Relaxed structures: Hf4NbMoN6

In Hf4NbMoN6, a fraction x of the N atoms was replaced by C. Every composition used one cell of 12 atoms with 6 of these sites, and the atoms and the lattice relaxed.

Hf4NbMoC2N4 (P1), relaxed in PBEsol:
12
Lattice="5.4103 -0.0129 0.089 0.0318 4.6347 2.6752 0.0534 -4.6336 2.6733" pbc="T T T"
C 1.346 -0.001 0.034
N 4.07 -0.011 0.082
Hf 2.721 -1.554 0.938
Hf 2.726 1.538 0.944
Mo 0.041 -0.013 1.765
Hf 5.43 3.066 1.871
N 1.388 -1.499 2.689
C 4.11 -1.495 2.736
N 1.387 1.508 2.687
N 4.099 1.496 2.745
Nb 2.746 -0.011 3.618
Hf 5.474 1.53 4.54

Hf4NbMoC2N4 (P1), relaxed in HSE06:
12
Lattice="5.4372 -0.0136 0.122 0.0476 4.6534 2.6833 0.0704 -4.652 2.6809" pbc="T T T"
N 4.09 -0.01 0.107
Hf 2.74 -1.553 0.961
Hf 2.743 1.533 0.97
Mo 0.051 -0.013 1.768
Hf 5.468 3.08 1.906
N 1.414 -1.501 2.707
N 1.415 1.517 2.706
C 4.138 -1.509 2.777
N 4.127 1.51 2.787
Nb 2.786 -0.016 3.632
Hf 5.529 1.534 4.583
C 1.478 0 5.393

Hf4NbMoC4N2 (C2), relaxed in PBEsol:
{"group": "C2", "cell": {"a": 9.389, "b": 5.421, "c": 5.363, "beta": 90.54}, "sites": [["C", "4c", 0.0012, 0.0035, 0.2469], ["C", "4c", 0.1573, 0.4977, 0.248], ["Hf", "4c", 0.1693, 0.8315, 0.9975], ["Hf", "4c", 0.1698, 0.1676, 0.505], ["Mo", "2a", 0, 0.3255, 0], ["N", "4c", 0.1609, 0.4997, 0.7511], ["Nb", "2b", 0, 0.6746, 0.5]]}

Hf4NbMoC4N2 (C2), relaxed in HSE06:
{"group": "C2", "cell": {"a": 9.415, "b": 5.432, "c": 5.4, "beta": 90.57}, "sites": [["C", "4c", 0.0009, 0.0032, 0.2474], ["C", "4c", 0.1565, 0.4983, 0.2488], ["Hf", "4c", 0.1694, 0.8317, 0.9976], ["Hf", "4c", 0.1695, 0.1674, 0.5048], ["Mo", "2a", 0, 0.3191, 0], ["N", "4c", 0.1609, 0.5009, 0.7502], ["Nb", "2b", 0, 0.6778, 0.5]]}

Hf4NbMoC5N (P1), relaxed in PBEsol:
12
Lattice="5.3206 -0.0128 -0.0365 -0.0284 4.7331 2.737 -0.0069 -4.7333 2.7373" pbc="T T T"
C 1.315 0.004 0.012
C 4.009 -0.016 -0.006
Mo 0.039 -0.009 1.79
Hf -0.018 3.127 1.83
C 1.301 -1.505 2.722
C 3.993 -1.501 2.697
C 1.3 1.487 2.716
N 3.978 1.513 2.702
Hf 2.655 -3.135 3.643
Hf 2.615 3.122 3.623
Nb 2.598 0 3.675
Hf 5.274 1.575 4.504

Hf4NbMoC5N (P1), relaxed in HSE06:
12
Lattice="5.3615 -0.0162 -0.0467 -0.0368 4.7481 2.7425 -0.0092 -4.7492 2.7443" pbc="T T T"
C 1.327 0.004 0.006
C 4.038 -0.017 -0.012
Mo 0.066 -0.029 1.78
Hf 5.335 3.118 1.788
C 1.31 -1.504 2.73
C 4.016 -1.5 2.696
C 1.308 1.48 2.721
N 4 1.522 2.703
Hf 2.671 -3.142 3.645
Hf 2.631 3.134 3.628
Nb 2.582 -0.005 3.686
Hf 5.301 1.577 4.502

Hf4NbMoC6 (Amm2), relaxed in PBEsol:
{"group": "Amm2", "cell": {"a": 5.245, "b": 9.575, "c": 5.532}, "sites": [["C", "4c", 0.2469, 0, 0.0037], ["C", "8f", 0.2468, 0.1584, 0.4981], ["Hf", "4d", 0, 0.1677, 0.8345], ["Hf", "4e", 0.5, 0.1685, 0.1648], ["Mo", "2a", 0, 0, 0.3284], ["Nb", "2b", 0.5, 0, 0.6731]]}

Hf4NbMoC6 (Amm2), relaxed in HSE06:
{"group": "Amm2", "cell": {"a": 5.286, "b": 9.594, "c": 5.546}, "sites": [["C", "4c", 0.2472, 0, 0.0035], ["C", "8f", 0.2473, 0.1572, 0.4983], ["Hf", "4d", 0, 0.1679, 0.834], ["Hf", "4e", 0.5, 0.1684, 0.1654], ["Mo", "2a", 0, 0, 0.3267], ["Nb", "2b", 0.5, 0, 0.6743]]}
